Relaxed structures: PbGeO3

One point defect at a time was put into PbGeO3: O vacancy; Ge vacancy; Pb-on-Ge antisite. The perfect cell has 40 atoms. Its lattice was held, and the atoms relaxed.

PbGeO3 (R-3c), relaxed in PBEsol (Quantum ESPRESSO):
{"group": "R-3c", "cell": {"a": 5.433, "c": 13.31}, "sites": [["Ge", "6b", 0, 0, 0], ["O", "18e", 0, 0.4989, 0.25], ["Pb", "6a", 0, 0, 0.25]]}

A neutral O vacancy in PbGeO3 (R-3c), 40-atom cell, relaxed in PBEsol (Quantum ESPRESSO):
{"group": "P4mm", "cell": {"a": 7.684, "c": 7.684}, "sites": [["Ge", "1a", 0, 0, 0.3536], ["Ge", "1a", 0, 0, 0.8522], ["Ge", "1b", 0.5, 0.5, 0.3706], ["Ge", "1b", 0.5, 0.5, 0.8813], ["Ge", "2c", 0, 0.5, 0.355], ["Ge", "2c", 0, 0.5, 0.8495], ["O", "1a", 0, 0, 0.0939], ["O", "1a", 0, 0, 0.5983], ["O", "1b", 0.5, 0.5, 0.1142], ["O", "2c", 0, 0.5, 0.0869], ["O", "2c", 0, 0.5, 0.6025], ["O", "4e", 0, 0.2465, 0.3405], ["O", "4e", 0, 0.2496, 0.8374], ["O", "4f", 0.237, 0.5, 0.3415], ["O", "4f", 0.2594, 0.5, 0.8306], ["Pb", "4d", 0.2471, 0.2471, 0.1174], ["Pb", "4d", 0.2473, 0.2473, 0.6125]]}

A neutral Ge vacancy in PbGeO3 (R-3c), 40-atom cell, relaxed in PBEsol (Quantum ESPRESSO):
{"group": "R-3", "cell": {"a": 10.867, "c": 13.31}, "sites": [["Ge", "3a", 0, 0, 0], ["Ge", "9d", 0, 0.5, 0.5], ["Ge", "9e", 0, 0.5, 0], ["O", "18f", 0.0085, 0.7725, 0.2356], ["O", "18f", 0.0197, 0.7389, 0.7369], ["O", "18f", 0.0385, 0.8771, 0.9139], ["O", "18f", 0.0898, 0.9091, 0.4124], ["Pb", "6c", 0, 0, 0.2469], ["Pb", "18f", 0.028, 0.5123, 0.2452]]}

A neutral Pb-on-Ge antisite in PbGeO3 (R-3c), 40-atom cell, relaxed in PBEsol (Quantum ESPRESSO):
{"group": "R-3", "cell": {"a": 10.867, "c": 13.31}, "sites": [["Ge", "3a", 0, 0, 0], ["Ge", "9d", 0, 0.5, 0.5], ["Ge", "9e", 0, 0.5, 0], ["O", "18f", 0.004, 0.2643, 0.2428], ["O", "18f", 0.0082, 0.2411, 0.7449], ["O", "18f", 0.0672, 0.1792, 0.4111], ["O", "18f", 0.0794, 0.9144, 0.9171], ["Pb", "3b", 0, 0, 0.5], ["Pb", "6c", 0, 0, 0.2452], ["Pb", "18f", 0.0088, 0.5055, 0.7487]]}
